Relaxed structures: Mg2Cd3ZnTe6

The amount of Sb in Mg2Cd3ZnTe6 was varied, by putting it in place of one Te atom (next to 2 Cd, 1 Mg and 1 Zn) in cells of 24 and 12 atoms. In each cell the atoms and the lattice relaxed.

Mg2Cd3ZnTe6 (C222), relaxed in r2SCAN+rVV10 (VASP):
{"group": "C222", "cell": {"a": 6.429, "b": 19.299, "c": 6.403}, "sites": [["Cd", "2b", 0, 0.5, 0], ["Cd", "4g", 0, 0.1639, 0], ["Mg", "4h", 0, 0.3343, 0.5], ["Te", "4k", 0.25, 0.25, 0.2531], ["Te", "8l", 0.2421, 0.0799, 0.7347], ["Zn", "2d", 0, 0, 0.5]]}

Sb substituting for Te (next to 2 Cd, 1 Mg and 1 Zn) in Mg2Cd3ZnTe6 (C222), 8.33% Sb, spin-polarized, relaxed in PBE (VASP):
24
Lattice="6.4991 0.0203 6.4887 -6.4744 0.0039 6.4638 3.2311 -9.8444 -0.012" pbc="T T T"
Te 1.657 -8.302 1.712
Te 1.559 -1.59 1.699
Mg 0.011 -6.587 3.231
Mg 3.242 -3.252 3.236
Zn 0.066 0.002 3.296
Te -1.682 -8.268 4.74
Sb 4.824 -8.254 4.719
Te 1.613 -4.905 4.838
Te -1.582 -1.565 4.758
Te 4.917 -1.574 4.776
Cd 6.434 -9.796 6.43
Cd 3.318 -6.602 6.413
Cd -0.01 -9.832 6.468
Cd -3.251 -6.634 6.479
Cd -0.002 -3.204 6.47
Cd 6.488 -3.237 6.488
Te -1.625 -4.91 8.088
Te 4.864 -4.907 8.136
Te 1.678 -8.251 8.169
Te 1.579 -1.567 8.197
Mg 0.028 -6.504 9.703
Mg 3.263 -3.233 9.726
Zn 0.008 0.015 9.718
Te 1.658 -4.897 11.318

Sb substituting for Te (next to 2 Cd, 1 Mg and 1 Zn) in Mg2Cd3ZnTe6 (C222), 16.7% Sb, relaxed in PBE (VASP):
12
Lattice="-0.0221 -0.0048 -6.4142 -6.3831 -0.0202 -0.0224 -3.1633 10.0644 -0.0048" pbc="T T T"
Cd -3.208 6.751 -6.42
Te -4.808 5.029 -4.809
Te -1.56 1.578 -4.713
Te -8.034 8.411 -4.743
Mg -3.175 3.394 -3.213
Mg -6.38 6.719 -3.216
Zn -9.524 10.019 -3.171
Sb -4.826 1.588 -1.77
Te -4.747 8.439 -1.7
Te -7.949 5.017 -1.632
Cd -3.258 0.021 -0.028
Cd -6.314 3.254 -0.049

Sb substituting for Te (next to 2 Cd, 1 Mg and 1 Zn) in Mg2Cd3ZnTe6 (C222), 16.7% Sb, relaxed in r2SCAN+rVV10 (VASP):
12
Lattice="-0.0196 -0.0055 -6.3127 -6.2762 -0.0199 -0.0199 -3.1105 9.9791 -0.0025" pbc="T T T"
Te -4.73 4.985 -4.736
Te -7.901 8.339 -4.662
Te -1.53 1.558 -4.634
Mg -3.117 3.369 -3.164
Mg -6.273 6.66 -3.159
Zn -9.357 9.936 -3.117
Sb -4.74 1.577 -1.747
Te -4.667 8.377 -1.676
Te -7.814 4.974 -1.592
Cd -3.208 0.018 -0.025
Cd -6.208 3.214 -0.044
Cd -3.14 6.704 -0.007
